Relaxed structures: CoNi2InSb

Superlattices of CoNi2InSb and CoPd2InSb were built with (11-20) interfaces. Each has n planes of Ni and then n of Pd, and n was varied. Indices refer to the conventional cell of the ordered crystal (P-6m2). Each stands free: its atoms and lattice relaxed, so the two kinds of layer share one in-plane lattice. The two pure crystals are given unstrained, in the same structure.

CoNi2InSb (P-6m2), relaxed in PBEsol (VASP):
{"group": "P-6m2", "cell": {"a": 4.124, "c": 5.12}, "sites": [["Co", "1b", 0, 0, 0.5], ["In", "1a", 0, 0, 0], ["Ni", "2h", "1/3", "2/3", 0.2566], ["Sb", "1f", "2/3", "1/3", 0.5]]}
